Relaxed structures: Sn3SiO8

One point defect at a time was put into Sn3SiO8: O vacancy (next to 3 Sn); Sn vacancy; H interstitial. The perfect cell has 24 atoms. Its lattice was held, and the atoms relaxed.

A neutral O vacancy (next to 3 Sn) in Sn3SiO8 (R-3), 24-atom cell, relaxed in PBEsol (VASP):
{"group": "R3", "cell": {"a": 6.907, "c": 17.636}, "sites": [["O", "3a", 0, 0, 0.0744], ["O", "3a", 0, 0, 0.5576], ["O", "3a", 0, 0, 0.9292], ["O", "9b", 0.0509, 0.2498, 0.1993], ["O", "9b", 0.0532, 0.2419, 0.6933], ["O", "9b", 0.1409, 0.7176, 0.9729], ["O", "9b", 0.1426, 0.7301, 0.4691], ["Si", "3a", 0, 0, 0.2512], ["Si", "3a", 0, 0, 0.7477], ["Sn", "9b", 0.0012, 0.5115, 0.2505], ["Sn", "9b", 0.1554, 0.3458, 0.0852]]}

A neutral Sn vacancy in Sn3SiO8 (R-3), 24-atom cell, spin-polarized, relaxed in PBEsol (VASP):
23
Lattice="-3.4537 5.982 0 6.9074 0 0 -3.4537 -1.994 -5.8788" pbc="T T T"
O -0.883 -1.046 -5.499
O 1.544 -0.262 -5.372
O -0.534 1.47 -5.37
O 0.077 3.959 -4.601
Sn -3.454 0 -4.409
Si 0 0 -4.409
Sn -1.727 2.991 -4.409
O -3.53 2.023 -4.218
O -1.544 0.262 -3.446
O -2.919 4.512 -3.448
O 0.883 1.046 -3.32
O -0.9 2.726 -2.477
O 2.938 -0.503 -2.436
O 1.52 3.839 -2.261
O 3.476 2.004 -1.947
Sn -1.727 0.997 -1.47
Sn 1.727 0.997 -1.47
Sn -3.454 3.988 -1.47
Si 0 3.988 -1.47
O -0.023 -0.01 -0.992
O -1.52 4.137 -0.678
O 0.516 2.497 -0.504
O 0.9 5.25 -0.463

A neutral H interstitial in Sn3SiO8 (R-3), 24-atom cell, relaxed in PBEsol (VASP):
25
Lattice="-3.4537 5.982 0 6.9074 0 0 -3.4537 -1.994 -5.8788" pbc="T T T"
O -0.618 1.41 -5.467
O -0.991 -1.173 -5.421
O 1.548 -0.302 -5.437
O 0.024 3.964 -4.672
Si 0.013 -0.022 -4.458
Sn 3.379 -0.019 -4.408
Sn -1.699 3.001 -4.382
Sn -5.109 3.052 -4.42
O -3.423 1.983 -4.221
O 1.037 1.172 -3.559
O -1.527 0.292 -3.515
O -2.92 4.512 -3.502
O 2.963 -0.534 -2.452
O -0.968 2.798 -2.378
O 1.561 3.706 -2.438
O 3.457 1.997 -1.753
Sn 1.757 0.941 -1.563
Sn 5.145 0.934 -1.531
Sn -3.37 4.002 -1.525
Si 0.022 4.024 -1.506
O 0.012 0.029 -1.272
O 0.683 2.586 -0.473
O -1.508 4.305 -0.531
O 1.03 5.159 -0.533
H 1.652 2.964 -0.074
